Relaxed structures: Ca4PdAg

Films of Ca4PdAg were cut with (110) or (101) faces. Each has the bulk's composition, and bare surfaces. The in-plane lattice was held at the bulk's, and all atoms relaxed.

Ca4PdAg (P4/mcc), relaxed in PBEsol (our DFT code):
{"group": "P4/mcc", "cell": {"a": 7.334, "c": 6.233}, "sites": [["Ag", "2c", 0.5, 0.5, 0.25], ["Ca", "8m", 0.1664, 0.3161, 0], ["Pd", "2a", 0, 0, 0.25]]}

Ca4PdAg (P4/mcc), relaxed in LDA (SIESTA):
{"group": "P4/mcc", "cell": {"a": 7.208, "c": 6.085}, "sites": [["Ag", "2c", 0.5, 0.5, 0.25], ["Ca", "8m", 0.1646, 0.3171, 0], ["Pd", "2a", 0, 0, 0.25]]}

The (110) surface of Ca4PdAg (P4/mcc), 10.4 Å film, relaxed in r2SCAN (our DFT code):
24
Lattice="6.5871 0 0 0 10.3447 0 0 0 23.1902" pbc="T T F"
Ca 0 4.281 6.615
Ca 3.294 6.064 6.615
Ca 3.294 2.615 8.149
Ca 0 7.73 8.149
Pd 1.647 5.172 8.817
Pd 4.94 5.172 8.817
Ag 1.647 0 9.27
Ag 4.94 0 9.27
Ca 0 2.654 9.76
Ca 3.294 7.691 9.76
Ca 3.294 4.418 11.359
Ca 0 5.927 11.359
Ca 3.294 0.754 11.831
Ca 0 9.591 11.831
Ca 0 2.519 13.43
Ca 3.294 7.826 13.43
Ag 1.647 5.172 13.92
Ag 4.94 5.172 13.92
Pd 1.647 0 14.373
Pd 4.94 0 14.373
Ca 3.294 2.558 15.041
Ca 0 7.787 15.041
Ca 0 0.892 16.575
Ca 3.294 9.453 16.575

The (110) surface of Ca4PdAg (P4/mcc), 10.4 Å film, relaxed in PBEsol (our DFT code):
24
Lattice="6.233 0 0 0 10.3722 0 0 0 23.1902" pbc="T T F"
Ca 0 4.234 6.629
Ca 3.116 6.138 6.629
Ca 3.116 2.617 8.147
Ca 0 7.755 8.147
Pd 1.558 5.186 8.858
Pd 4.675 5.186 8.858
Ag 1.558 0 9.202
Ag 4.675 0 9.202
Ca 0 2.652 9.815
Ca 3.116 7.72 9.815
Ca 3.116 4.394 11.43
Ca 0 5.978 11.43
Ca 3.116 0.792 11.76
Ca 0 9.58 11.76
Ca 0 2.534 13.375
Ca 3.116 7.838 13.375
Ag 1.558 5.186 13.988
Ag 4.675 5.186 13.988
Pd 1.558 0 14.333
Pd 4.675 0 14.333
Ca 3.116 2.569 15.043
Ca 0 7.803 15.043
Ca 0 0.952 16.561
Ca 3.116 9.42 16.561

The (110) surface of Ca4PdAg (P4/mcc), 10.4 Å film, relaxed in LDA (SIESTA):
24
Lattice="6.0844 0 0 0 10.1947 0 0 0 23.1902" pbc="T T F"
Ca 0 4.138 6.751
Ca 3.042 6.057 6.751
Ca 3.042 2.61 8.239
Ca 0 7.585 8.239
Pd 1.521 5.097 8.932
Pd 4.563 5.097 8.932
Ag 1.521 0 9.136
Ag 4.563 0 9.136
Ca 0 2.609 9.871
Ca 3.042 7.586 9.871
Ca 3.042 4.314 11.495
Ca 0 5.881 11.495
Ca 3.042 0.784 11.696
Ca 0 9.411 11.696
Ca 0 2.489 13.319
Ca 3.042 7.706 13.319
Ag 1.521 5.097 14.054
Ag 4.563 5.097 14.054
Pd 1.521 0 14.258
Pd 4.563 0 14.258
Ca 3.042 2.488 14.951
Ca 0 7.707 14.951
Ca 0 0.96 16.439
Ca 3.042 9.235 16.439

The (101) surface of Ca4PdAg (P4/mcc), 9.5 Å film, relaxed in r2SCAN (our DFT code):
24
Lattice="7.3148 0 0 0 9.8396 0 0 0 20.919" pbc="T T F"
Ca 5.057 0.981 6.375
Ca 1.295 6.388 6.452
Ca 1.34 1.782 6.939
Ag 3.617 4.044 7.004
Ca 5.089 6.966 7.155
Pd 7.235 8.966 7.228
Ca 6.179 3.99 8.872
Ag 3.687 1.971 9.034
Ca 2.35 8.832 8.96
Pd 0.007 6.819 9.203
Ca 2.268 4.859 9.609
Ca 5.989 9.644 9.658
Ca 1.326 1.782 11.261
Ca 5.047 6.566 11.31
Pd 7.307 4.607 11.716
Ag 3.628 9.455 11.885
Ca 4.964 2.593 11.96
Ca 1.136 7.435 12.047
Pd 0.08 2.46 13.691
Ca 2.226 4.46 13.764
Ag 3.698 7.382 13.915
Ca 5.975 9.643 13.98
Ca 2.258 0.605 14.544
Ca 6.02 5.038 14.467

The (101) surface of Ca4PdAg (P4/mcc), 9.5 Å film, relaxed in PBEsol (our DFT code):
24
Lattice="7.3343 0 0 0 9.6251 0 0 0 20.919" pbc="T T F"
Ca 5.097 0.977 6.455
Ca 1.284 6.198 6.525
Ca 1.366 1.736 7.001
Ag 3.645 3.936 7.072
Ca 5.106 6.796 7.214
Pd 7.269 8.745 7.291
Ca 6.215 3.87 8.893
Ca 2.373 8.612 8.978
Ag 3.701 1.884 9.094
Pd 0.01 6.64 9.255
Ca 2.293 4.742 9.634
Ca 6.031 9.433 9.686
Ca 1.304 1.744 11.233
Ca 5.041 6.435 11.285
Pd 7.324 4.536 11.664
Ag 3.633 9.292 11.825
Ca 4.961 2.565 11.941
Ca 1.12 7.307 12.026
Pd 0.066 2.431 13.628
Ca 2.228 4.38 13.705
Ag 3.689 7.241 13.847
Ca 5.968 9.441 13.918
Ca 6.051 4.979 14.394
Ca 2.237 0.574 14.464

The (101) surface of Ca4PdAg (P4/mcc), 9.5 Å film, relaxed in LDA (SIESTA):
24
Lattice="7.2087 0 0 0 9.4418 0 0 0 20.919" pbc="T T F"
Ca 4.96 0.905 6.556
Ca 1.237 6.008 6.622
Ca 1.304 1.703 7.12
Ag 3.586 3.816 7.12
Ca 4.993 6.636 7.323
Pd 7.137 8.547 7.318
Ca 6.109 3.767 8.928
Ca 2.326 8.413 8.986
Ag 3.629 1.795 9.183
Pd 0.005 6.483 9.283
Ca 2.271 4.641 9.659
Ca 5.967 9.246 9.691
Ca 1.241 1.718 11.228
Ca 4.938 6.323 11.26
Pd 7.204 4.481 11.636
Ag 3.58 9.169 11.736
Ca 4.883 2.551 11.933
Ca 1.1 7.196 11.991
Pd 0.071 2.417 13.601
Ca 2.215 4.328 13.596
Ag 3.622 7.147 13.799
Ca 5.905 9.261 13.799
Ca 5.971 4.956 14.297
Ca 2.249 0.617 14.363
